Crystal record: Cs2CuGaCl6 (P-3m1)

Cs2CuGaCl6 was built from Cs2CuAlCl6 (P-3m1; itself made from CsCdBr3 by substitution) by replacing Al by Ga.

Method
GPAW relaxed the cell in PBEsol, with GPAW's PBE PAW data sets, plane waves to 550 eV, Gaussian smearing of 0.02 eV. That geometry also served for the hybrid PBE0 (VASP) and LDA (VASP). A copy was also relaxed with the machine-learned potential PET-OMAD-S.

Computing times, on virtual CPUs of a shared server
Method | k-points | One run
PBEsol (GPAW) | 4×4×4 | 2.9 min on 2 CPUs
LDA (VASP) | 4×4×4 | not given
PBE0 (VASP) | 2×2×2 | not given
PET-OMAD-S | n/a | under 1 s on 1 CPU
One run is the wall time to compute the 10-atom cell from scratch, at fixed geometry with those k-points, plus any analysis of its bands, orbitals and charges, which differs between methods.

A machine-learned potential finds that this structure, once disturbed, distorts and gains at least 31 meV per atom.

Structure
The crystal is trigonal (P-3m1). Its primitive cell in POSCAR format:
Cs2CuGaCl6
1.0
7.1215 0 0
-3.5607 6.1674 0
0 0 6.0348
Ga Cl Cu Cs
1 6 1 2
Direct
0 0 0.5
0.1562 0.8438 0.2672
0.3124 0.1562 0.7328
0.8438 0.6876 0.7328
0.1562 0.3124 0.2672
0.6876 0.8438 0.2672
0.8438 0.1562 0.7328
0 0 0
0.3333 0.6667 0.7514
0.6667 0.3333 0.2486

Properties
Property | Method and value
Band gap (eV) | PBEsol gives 0.80, PBE0 gives 3.47, LDA gives 0.79
Formation energy (eV/atom) | PBEsol gives −1.418, PET-OMAD-S gives −1.395
Volume per atom (Å³) | PBEsol gives 26.51, PET-OMAD-S gives 26.48
Harmonic-mean electron mass (m_e) | LDA gives 0.739
Highest TO phonon at Γ (cm⁻¹) | PBEsol gives 279, PET-OMAD-S gives 270

In PBEsol the gap is nearly direct; the valence edge is mainly Cu d; the conduction edge is mainly Ga s and Cl p.

Stability
At 0 K, PBEsol finds a vibration that is very soft or unstable.